Relaxed structures: MgZnO2

A uniaxial stress strained MgZnO2 along [100]. Positive strain is tensile. Indices refer to the conventional cell of the ordered crystal (Cm). On the hexagonal axes of the simpler crystal in which Mg and Zn aren't told apart, [100] is of the type <10-12>. The atoms and the rest of the lattice relaxed, so that the only stress is the imposed one.

MgZnO2 (Cm), -2% uniaxial strain along [100], relaxed in PBE (GPAW):
{"group": "Cm", "cell": {"a": 11.633, "b": 3.323, "c": 7.777, "beta": 103.71}, "sites": [["Mg", "2a", 0.2206, 0, 0.4496], ["Mg", "2a", 0.2757, 0, 0.0582], ["Mg", "2a", 0.3896, 0.5, 0.7822], ["O", "2a", 0.0172, 0, 0.6498], ["O", "2a", 0.0729, 0, 0.2588], ["O", "2a", 0.1852, 0.5, 0.9833], ["O", "2a", 0.2412, 0.5, 0.5928], ["O", "2a", 0.3478, 0, 0.3167], ["O", "2a", 0.4025, 0, 0.9252], ["Zn", "2a", 0.053, 0.5, 0.1103], ["Zn", "2a", 0.1123, 0.5, 0.7232], ["Zn", "2a", 0.4425, 0.5, 0.3893]]}

MgZnO2 (Cm), -1% uniaxial strain along [100], relaxed in PBE (GPAW):
{"group": "Cm", "cell": {"a": 11.751, "b": 3.312, "c": 7.762, "beta": 103.91}, "sites": [["Mg", "2a", 0.2208, 0, 0.4488], ["Mg", "2a", 0.2761, 0, 0.0576], ["Mg", "2a", 0.3898, 0.5, 0.7815], ["O", "2a", 0.0169, 0, 0.6503], ["O", "2a", 0.0727, 0, 0.2598], ["O", "2a", 0.1848, 0.5, 0.9838], ["O", "2a", 0.2411, 0.5, 0.5937], ["O", "2a", 0.3474, 0, 0.3171], ["O", "2a", 0.4025, 0, 0.9261], ["Zn", "2a", 0.0532, 0.5, 0.1094], ["Zn", "2a", 0.1126, 0.5, 0.7226], ["Zn", "2a", 0.4428, 0.5, 0.3887]]}

MgZnO2 (Cm), +1% uniaxial strain along [100], relaxed in PBE (GPAW):
{"group": "Cm", "cell": {"a": 11.989, "b": 3.292, "c": 7.723, "beta": 104.25}, "sites": [["Mg", "2a", 0.2209, 0, 0.4473], ["Mg", "2a", 0.2767, 0, 0.0565], ["Mg", "2a", 0.3901, 0.5, 0.78], ["O", "2a", 0.0163, 0, 0.6513], ["O", "2a", 0.0723, 0, 0.2616], ["O", "2a", 0.1842, 0.5, 0.9849], ["O", "2a", 0.2408, 0.5, 0.5955], ["O", "2a", 0.3469, 0, 0.3181], ["O", "2a", 0.4025, 0, 0.9276], ["Zn", "2a", 0.0535, 0.5, 0.1077], ["Zn", "2a", 0.1129, 0.5, 0.7214], ["Zn", "2a", 0.4434, 0.5, 0.3875]]}

MgZnO2 (Cm), +2% uniaxial strain along [100], relaxed in PBE (GPAW):
{"group": "Cm", "cell": {"a": 12.107, "b": 3.283, "c": 7.7, "beta": 104.4}, "sites": [["Mg", "2a", 0.221, 0, 0.4466], ["Mg", "2a", 0.277, 0, 0.0559], ["Mg", "2a", 0.3902, 0.5, 0.7793], ["O", "2a", 0.0161, 0, 0.6519], ["O", "2a", 0.0722, 0, 0.2624], ["O", "2a", 0.184, 0.5, 0.9856], ["O", "2a", 0.2406, 0.5, 0.5963], ["O", "2a", 0.3467, 0, 0.3186], ["O", "2a", 0.4025, 0, 0.9283], ["Zn", "2a", 0.0536, 0.5, 0.1069], ["Zn", "2a", 0.113, 0.5, 0.7209], ["Zn", "2a", 0.4436, 0.5, 0.3869]]}

MgZnO2 (Cm), +2% uniaxial strain along [100], other dimensions held, relaxed in PBE (GPAW):
{"group": "Cm", "cell": {"a": 12.107, "b": 3.302, "c": 7.754, "beta": 104.36}, "sites": [["Mg", "2a", 0.221, 0, 0.4469], ["Mg", "2a", 0.2769, 0, 0.0561], ["Mg", "2a", 0.3902, 0.5, 0.7796], ["O", "2a", 0.0162, 0, 0.6515], ["O", "2a", 0.0722, 0, 0.262], ["O", "2a", 0.184, 0.5, 0.9852], ["O", "2a", 0.2406, 0.5, 0.596], ["O", "2a", 0.3468, 0, 0.3183], ["O", "2a", 0.4026, 0, 0.928], ["Zn", "2a", 0.0536, 0.5, 0.1073], ["Zn", "2a", 0.113, 0.5, 0.7212], ["Zn", "2a", 0.4436, 0.5, 0.3872]]}
